Computed properties of Au2Cu2In (P3m1)

The starting structure is that of Au (P6_3/mmc), with 2/5 of the Au replaced by Cu and 1/5 of the Au replaced by In in one ordered arrangement.

Method
The geometry is from PBEsol (VASP, 500 eV cutoff) under symmetry constraints. Values from the machine-learned potential PET-OMat-S follow a separate relaxation.

Computing times, on virtual CPUs of a shared server
Method | k-points | Work | Runs | Total CPU time
PBEsol (VASP) | 13×13×2 | 4 cells of 10 atoms, relaxed | 27 | 2.9 h
r2SCAN (VASP) | 13×13×2 | 2 cells of 10 atoms, fixed geometry | 2 | 6.5 h
PET-OMat-S | n/a | 4 cells of 10 atoms, relaxed, some with phonons and elastic constants | 205 | 1.4 min
This crystal was computed as one of a series. A total includes any relaxation, mostly from another method's geometry, and further runs for band edges, spin states, other properties or references, whose cells and meshes can differ.

A machine-learned potential finds that this structure, once disturbed, distorts and gains at least 90 meV per atom. The density of states is a broadened average over interpolated bands, and can be 20% or more from the value at the Fermi level itself.

Properties
Property | Method and value
Formation energy (eV/atom) | PBEsol gives 0.094, PET-OMat-S gives 0.088
Volume per atom (Å³) | PBEsol gives 15.99, PET-OMat-S gives 16.95
Density of states at E_F (states/eV per atom) | PBEsol gives 0.29

It has no band gap in PBEsol.

Stability
At 0 K, PET-OMat-S finds it unstable, with imaginary vibration in a supercell of 40 atoms (down to 50i cm⁻¹). In PBEsol it is unstable against its elements.

Structure
The crystal is trigonal (P3m1). Its primitive cell in extended XYZ format, in Å:
10
Lattice="2.8965 0 0 -1.4483 2.5085 0 0 0 22.0001" pbc="T T T"
Cu 1.448 0.836 3.273
Cu 1.448 0.836 7.42
Cu 1.448 0.836 20.926
Cu 0 0 19.099
In 0 0 1.108
In 0 0 14.439
Au 0 0 5.351
Au 1.448 0.836 11.903
Au 0 0 9.474
Au 1.448 0.836 17.008